Relaxed structures: GeBiSbTe4

Biaxial strain was applied to GeBiSbTe4 in the (010) plane. Positive strain is tensile. Indices refer to the conventional cell of the ordered crystal (C2/m). On the hexagonal axes of the simpler crystal in which Sb and Bi aren't told apart, (010) is of the type {11-20}. The atoms and the rest of the lattice relaxed, so that the only stress is the imposed one.

GeBiSbTe4 (C2/m), unstable to distortion according to a learned potential, relaxed in r2SCAN (VASP):
{"group": "C2/m", "cell": {"a": 26.725, "b": 4.304, "c": 7.526, "beta": 95.79}, "sites": [["Bi", "4i", 0.2088, 0.5, 0.5818], ["Ge", "2a", 0, 0, 0], ["Ge", "2d", 0, 0.5, 0.5], ["Sb", "4i", 0.2086, 0, 0.0687], ["Te", "4i", 0.0594, 0.5, 0.8514], ["Te", "4i", 0.0616, 0, 0.3512], ["Te", "4i", 0.1395, 0, 0.712], ["Te", "4i", 0.1453, 0.5, 0.2082]]}

GeBiSbTe4 (C2/m), -1% biaxial strain in the (010) plane, relaxed in r2SCAN (VASP):
{"group": "C2/m", "cell": {"a": 26.458, "b": 4.342, "c": 7.45, "beta": 95.79}, "sites": [["Bi", "4i", 0.209, 0.5, 0.5786], ["Ge", "2a", 0, 0, 0], ["Ge", "2d", 0, 0.5, 0.5], ["Sb", "4i", 0.2092, 0, 0.0657], ["Te", "4i", 0.0595, 0.5, 0.8527], ["Te", "4i", 0.0617, 0, 0.3523], ["Te", "4i", 0.1398, 0, 0.7127], ["Te", "4i", 0.145, 0.5, 0.2072]]}

GeBiSbTe4 (C2/m), -1% biaxial strain in the (010) plane, relaxed in PBEsol (VASP):
{"group": "C2/m", "cell": {"a": 26.205, "b": 4.295, "c": 7.32, "beta": 95.51}, "sites": [["Bi", "4i", 0.2092, 0.5, 0.5779], ["Ge", "2a", 0, 0, 0], ["Ge", "2d", 0, 0.5, 0.5], ["Sb", "4i", 0.2093, 0, 0.064], ["Te", "4i", 0.0596, 0.5, 0.8541], ["Te", "4i", 0.0616, 0, 0.3526], ["Te", "4i", 0.1385, 0, 0.7143], ["Te", "4i", 0.1433, 0.5, 0.2089]]}

GeBiSbTe4 (C2/m), -0.5% biaxial strain in the (010) plane, relaxed in r2SCAN (VASP):
{"group": "C2/m", "cell": {"a": 26.591, "b": 4.322, "c": 7.488, "beta": 95.79}, "sites": [["Bi", "4i", 0.2089, 0.5, 0.5802], ["Ge", "2a", 0, 0, 0], ["Ge", "2d", 0, 0.5, 0.5], ["Sb", "4i", 0.2088, 0, 0.0672], ["Te", "4i", 0.0594, 0.5, 0.8521], ["Te", "4i", 0.0617, 0, 0.3518], ["Te", "4i", 0.1396, 0, 0.7125], ["Te", "4i", 0.1451, 0.5, 0.2077]]}

GeBiSbTe4 (C2/m), -0.5% biaxial strain in the (010) plane, relaxed in PBEsol (VASP):
{"group": "C2/m", "cell": {"a": 26.337, "b": 4.274, "c": 7.357, "beta": 95.51}, "sites": [["Bi", "4i", 0.209, 0.5, 0.5779], ["Ge", "2a", 0, 0, 0], ["Ge", "2d", 0, 0.5, 0.5], ["Sb", "4i", 0.209, 0, 0.0644], ["Te", "4i", 0.0596, 0.5, 0.8538], ["Te", "4i", 0.0616, 0, 0.3525], ["Te", "4i", 0.1386, 0, 0.715], ["Te", "4i", 0.1432, 0.5, 0.2096]]}

GeBiSbTe4 (C2/m), +0.5% biaxial strain in the (010) plane, relaxed in r2SCAN (VASP):
{"group": "C2/m", "cell": {"a": 26.859, "b": 4.287, "c": 7.563, "beta": 95.79}, "sites": [["Bi", "4i", 0.2086, 0.5, 0.5827], ["Ge", "2a", 0, 0, 0], ["Ge", "2d", 0, 0.5, 0.5], ["Sb", "4i", 0.2084, 0, 0.0695], ["Te", "4i", 0.0593, 0.5, 0.851], ["Te", "4i", 0.0616, 0, 0.351], ["Te", "4i", 0.1396, 0, 0.7126], ["Te", "4i", 0.1454, 0.5, 0.209]]}

GeBiSbTe4 (C2/m), +0.5% biaxial strain in the (010) plane, relaxed in PBEsol (VASP):
{"group": "C2/m", "cell": {"a": 26.602, "b": 4.236, "c": 7.43, "beta": 95.51}, "sites": [["Bi", "4i", 0.2088, 0.5, 0.5784], ["Ge", "2a", 0, 0, 0], ["Ge", "2d", 0, 0.5, 0.5], ["Sb", "4i", 0.2084, 0, 0.0649], ["Te", "4i", 0.0596, 0.5, 0.8534], ["Te", "4i", 0.0616, 0, 0.3525], ["Te", "4i", 0.1385, 0, 0.7165], ["Te", "4i", 0.1434, 0.5, 0.2115]]}

GeBiSbTe4 (C2/m), +1% biaxial strain in the (010) plane, relaxed in r2SCAN (VASP):
{"group": "C2/m", "cell": {"a": 26.992, "b": 4.267, "c": 7.6, "beta": 95.79}, "sites": [["Bi", "4i", 0.2085, 0.5, 0.5842], ["Ge", "2a", 0, 0, 0], ["Ge", "2d", 0, 0.5, 0.5], ["Sb", "4i", 0.2083, 0, 0.0712], ["Te", "4i", 0.0592, 0.5, 0.8503], ["Te", "4i", 0.0615, 0, 0.3505], ["Te", "4i", 0.1395, 0, 0.7126], ["Te", "4i", 0.1457, 0.5, 0.2097]]}

GeBiSbTe4 (C2/m), +1% biaxial strain in the (010) plane, relaxed in PBEsol (VASP):
{"group": "C2/m", "cell": {"a": 26.734, "b": 4.219, "c": 7.467, "beta": 95.51}, "sites": [["Bi", "4i", 0.2087, 0.5, 0.5784], ["Ge", "2a", 0, 0, 0], ["Ge", "2d", 0, 0.5, 0.5], ["Sb", "4i", 0.2083, 0, 0.0653], ["Te", "4i", 0.0595, 0.5, 0.8531], ["Te", "4i", 0.0616, 0, 0.3525], ["Te", "4i", 0.1386, 0, 0.717], ["Te", "4i", 0.1435, 0.5, 0.2123]]}

GeBiSbTe4 (C2/m), +1% biaxial strain in the (010) plane, other dimensions held, relaxed in r2SCAN (VASP):
{"group": "C2/m", "cell": {"a": 26.992, "b": 4.304, "c": 7.6, "beta": 95.79}, "sites": [["Bi", "4i", 0.2083, 0.5, 0.5831], ["Ge", "2a", 0, 0, 0], ["Ge", "2d", 0, 0.5, 0.5], ["Sb", "4i", 0.208, 0, 0.0702], ["Te", "4i", 0.0592, 0.5, 0.8507], ["Te", "4i", 0.0616, 0, 0.3511], ["Te", "4i", 0.1396, 0, 0.7126], ["Te", "4i", 0.1456, 0.5, 0.2095]]}

GeBiSbTe4 (C2/m), +1% biaxial strain in the (010) plane, other dimensions held, relaxed in PBEsol (VASP):
{"group": "C2/m", "cell": {"a": 26.734, "b": 4.255, "c": 7.467, "beta": 95.51}, "sites": [["Bi", "4i", 0.2085, 0.5, 0.5783], ["Ge", "2a", 0, 0, 0], ["Ge", "2d", 0, 0.5, 0.5], ["Sb", "4i", 0.2081, 0, 0.0652], ["Te", "4i", 0.0595, 0.5, 0.8531], ["Te", "4i", 0.0617, 0, 0.3526], ["Te", "4i", 0.1387, 0, 0.7163], ["Te", "4i", 0.1435, 0.5, 0.2117]]}
